AlWRu (P3m1)

This crystal was modelled from TaWMo (P3m1; itself made from W by substitution) by replacing Mo by Ru, then replacing Ta by Al.

Structure relaxed by r2SCAN in the program VASP. Relaxed separately: PBE (Quantum ESPRESSO), the machine-learned potential PET-MAD-S 1.6 and RPBE (VASP).

Computing times, on virtual CPUs of a shared server
Method | k-points | One run
r2SCAN (VASP) | 15×15×6 | not given
r2SCAN (GPAW) | 15×15×6 | 72 s on 6 CPUs
PBE (Quantum ESPRESSO) | 15×15×6 | not given
RPBE (VASP) | 15×15×6 | not given
revTPSS (VASP) | 15×15×6 | not given
PET-MAD-S 1.6 | n/a | under 1 s on 1 CPU
One run is the wall time to compute the 3-atom cell from scratch, at fixed geometry with those k-points, plus any analysis of its bands, orbitals and charges, which differs between methods.

The density of states is a broadened average over interpolated bands, and can be 20% or more from the value at the Fermi level itself. The Fermi velocity is from interpolated bands, which at times puts it 10 to 20% too low.

The crystal is trigonal (P3m1). Its primitive cell in extended XYZ format, in Å:
3
Lattice="2.8084 0 0 -1.4042 2.4321 0 0 0 6.4922" pbc="T T T"
Ru 0 0 0.002
Al 1.404 0.811 4.392
W 0 1.621 2.098

Method | Volume per atom (Å³) | Bulk modulus (GPa) | Density of states at E_F (states/eV per atom) | Mean Fermi velocity (10⁵ m/s)
r2SCAN | 14.78 | n/a | 0.70 | 4.2
PBE | 15.03 | n/a | 0.76 | 3.9
PET-MAD-S 1.6 | 14.83 | 192 | n/a | n/a
RPBE | 15.16 | n/a | 0.77 | 3.8

It has no band gap in r2SCAN, and the states at the Fermi level are mainly Ru d and W d.

At 0 K, PET-MAD-S 1.6 finds no imaginary vibration in a supercell of 12 atoms.